Relaxed structures: NbIr3

In NbIr3, a fraction x of the Ir atoms was replaced by Co. Every composition used one cell of 8 atoms with 6 of these sites, and the atoms and the lattice relaxed.

NbIr3 (Pm-3m), relaxed in BEEF-vdW (VASP):
{"group": "Pm-3m", "cell": {"a": 3.93}, "sites": [["Ir", "3c", 0, 0.5, 0.5], ["Nb", "1a", 0, 0, 0]]}

NbIr3 (Pm-3m), relaxed in r2SCAN+rVV10 (our DFT code):
{"group": "Pm-3m", "cell": {"a": 3.889}, "sites": [["Ir", "3c", 0, 0.5, 0.5], ["Nb", "1a", 0, 0, 0]]}

Nb2CoIr5 (I4/mmm), relaxed in PBEsol (our DFT code):
{"group": "I4/mmm", "cell": {"a": 5.449, "c": 7.658}, "sites": [["Co", "2b", 0, 0, 0.5], ["Ir", "2a", 0, 0, 0], ["Ir", "8f", 0.25, 0.25, 0.25], ["Nb", "4c", 0, 0.5, 0]]}

Nb2CoIr5 (I4/mmm), relaxed in BEEF-vdW (VASP):
{"group": "I4/mmm", "cell": {"a": 5.522, "c": 7.749}, "sites": [["Co", "2b", 0, 0, 0.5], ["Ir", "2a", 0, 0, 0], ["Ir", "8f", 0.25, 0.25, 0.25], ["Nb", "4c", 0, 0.5, 0]]}

Nb2CoIr5 (I4/mmm), relaxed in r2SCAN+rVV10 (our DFT code):
{"group": "I4/mmm", "cell": {"a": 5.464, "c": 7.66}, "sites": [["Co", "2b", 0, 0, 0.5], ["Ir", "2a", 0, 0, 0], ["Ir", "8f", 0.25, 0.25, 0.25], ["Nb", "4c", 0, 0.5, 0]]}

Nb2CoIr5 (I4/mmm), relaxed in HSE06 (our DFT code):
{"group": "I4/mmm", "cell": {"a": 5.458, "c": 7.631}, "sites": [["Co", "2b", 0, 0, 0.5], ["Ir", "2a", 0, 0, 0], ["Ir", "8f", 0.25, 0.25, 0.25], ["Nb", "4c", 0, 0.5, 0]]}

Nb2Co3Ir3 (Fmmm), relaxed in PBEsol (our DFT code):
{"group": "Fmmm", "cell": {"a": 7.482, "b": 7.51, "c": 7.545}, "sites": [["Co", "4a", 0, 0, 0], ["Co", "8d", 0.25, 0, 0.25], ["Ir", "4b", 0, 0, 0.5], ["Ir", "8c", 0, 0.25, 0.25], ["Nb", "8e", 0.25, 0.25, 0]]}

Nb2Co3Ir3 (Fmmm), relaxed in BEEF-vdW (VASP):
{"group": "Fmmm", "cell": {"a": 7.571, "b": 7.622, "c": 7.651}, "sites": [["Co", "4a", 0, 0, 0], ["Co", "8d", 0.25, 0, 0.25], ["Ir", "4b", 0, 0, 0.5], ["Ir", "8c", 0, 0.25, 0.25], ["Nb", "8e", 0.25, 0.25, 0]]}

Nb2Co3Ir3 (Fmmm), relaxed in r2SCAN+rVV10 (our DFT code):
{"group": "Fmmm", "cell": {"a": 7.476, "b": 7.541, "c": 7.563}, "sites": [["Co", "4a", 0, 0, 0], ["Co", "8d", 0.25, 0, 0.25], ["Ir", "4b", 0, 0, 0.5], ["Ir", "8c", 0, 0.25, 0.25], ["Nb", "8e", 0.25, 0.25, 0]]}

Nb2Co3Ir3 (Fmmm), relaxed in HSE06 (our DFT code):
{"group": "Fmmm", "cell": {"a": 7.439, "b": 7.55, "c": 7.555}, "sites": [["Co", "4b", 0, 0, 0.5], ["Co", "8e", 0.25, 0.25, 0], ["Ir", "4a", 0, 0, 0], ["Ir", "8c", 0, 0.25, 0.25], ["Nb", "8d", 0.25, 0, 0.25]]}

Nb2Co5Ir (I4/mmm), relaxed in PBEsol (our DFT code):
{"group": "I4/mmm", "cell": {"a": 5.183, "c": 7.249}, "sites": [["Co", "2a", 0, 0, 0], ["Co", "8f", 0.25, 0.25, 0.25], ["Ir", "2b", 0, 0, 0.5], ["Nb", "4c", 0, 0.5, 0]]}

Nb2Co5Ir (I4/mmm), relaxed in BEEF-vdW (VASP):
{"group": "I4/mmm", "cell": {"a": 5.256, "c": 7.359}, "sites": [["Co", "2a", 0, 0, 0], ["Co", "8f", 0.25, 0.25, 0.25], ["Ir", "2b", 0, 0, 0.5], ["Nb", "4c", 0, 0.5, 0]]}

Nb2Co5Ir (I4/mmm), relaxed in r2SCAN+rVV10 (our DFT code):
{"group": "I4/mmm", "cell": {"a": 5.188, "c": 7.27}, "sites": [["Co", "2a", 0, 0, 0], ["Co", "8f", 0.25, 0.25, 0.25], ["Ir", "2b", 0, 0, 0.5], ["Nb", "4c", 0, 0.5, 0]]}

Nb2Co5Ir (I4/mmm), relaxed in HSE06 (our DFT code):
{"group": "I4/mmm", "cell": {"a": 5.172, "c": 7.273}, "sites": [["Co", "2a", 0, 0, 0], ["Co", "8f", 0.25, 0.25, 0.25], ["Ir", "2b", 0, 0, 0.5], ["Nb", "4c", 0, 0.5, 0]]}

NbCo3 (Pm-3m), relaxed in r2SCAN (our DFT code):
{"group": "Pm-3m", "cell": {"a": 3.602}, "sites": [["Co", "3c", 0, 0.5, 0.5], ["Nb", "1a", 0, 0, 0]]}

NbCo3 (Pm-3m), relaxed in BEEF-vdW (VASP):
{"group": "Pm-3m", "cell": {"a": 3.641}, "sites": [["Co", "3c", 0, 0.5, 0.5], ["Nb", "1a", 0, 0, 0]]}

NbCo3 (Pm-3m), relaxed in r2SCAN+rVV10 (our DFT code):
{"group": "Pm-3m", "cell": {"a": 3.592}, "sites": [["Co", "3c", 0, 0.5, 0.5], ["Nb", "1a", 0, 0, 0]]}

NbCo3 (Pm-3m), relaxed in HSE06 (our DFT code):
{"group": "Pm-3m", "cell": {"a": 3.583}, "sites": [["Co", "3c", 0, 0.5, 0.5], ["Nb", "1a", 0, 0, 0]]}
